Relaxed structures: WTe2

In WTe2, one W atom in 8 was replaced by V or In. All runs used one cell of 24 atoms, in which the atoms and the lattice relaxed.

V substituting for W in WTe2 (P63/mmc), 1 in 8, spin-polarized, relaxed in rev-vdW-DF2 (VASP):
{"group": "P-6m2", "cell": {"a": 7.088, "c": 13.986}, "sites": [["Te", "2g", 0, 0, 0.3698], ["Te", "2i", "2/3", "1/3", 0.1325], ["Te", "6n", 0.0003, 0.5001, 0.3699], ["Te", "6n", 0.1644, 0.3288, 0.1272], ["V", "1a", 0, 0, 0], ["W", "1f", "2/3", "1/3", 0.5], ["W", "3j", 0.5033, 0.0067, 0], ["W", "3k", 0.1665, 0.3331, 0.5]]}

In substituting for W in WTe2 (P63/mmc), 1 in 8, relaxed in rev-vdW-DF2 (VASP):
24
Lattice="7.0833 -0.0066 -0.0141 -3.5473 6.1686 0.0061 -0.0325 -0.0024 14.5715" pbc="T T T"
Te -0.016 4.433 1.304
Te 1.833 0.895 1.777
Te 5.37 0.885 1.817
Te 3.521 4.087 1.984
W 3.551 1.907 3.645
In -0.078 2.396 3.664
W -1.42 5.003 3.653
W 1.35 4.994 3.654
Te 3.51 4.088 5.307
Te 1.679 0.918 5.436
Te 5.212 0.869 5.556
Te -0.043 4.438 6.007
Te -0.041 2.065 9.129
Te 3.5 2.053 9.09
Te 1.742 5.145 9.136
Te -1.831 5.152 9.139
W 1.746 1.044 10.939
W 5.262 1.04 10.932
W -0.042 4.122 10.942
W 3.502 4.082 10.935
Te 1.748 5.147 12.743
Te -0.034 2.065 12.756
Te 3.508 2.053 12.781
Te -1.825 5.151 12.75
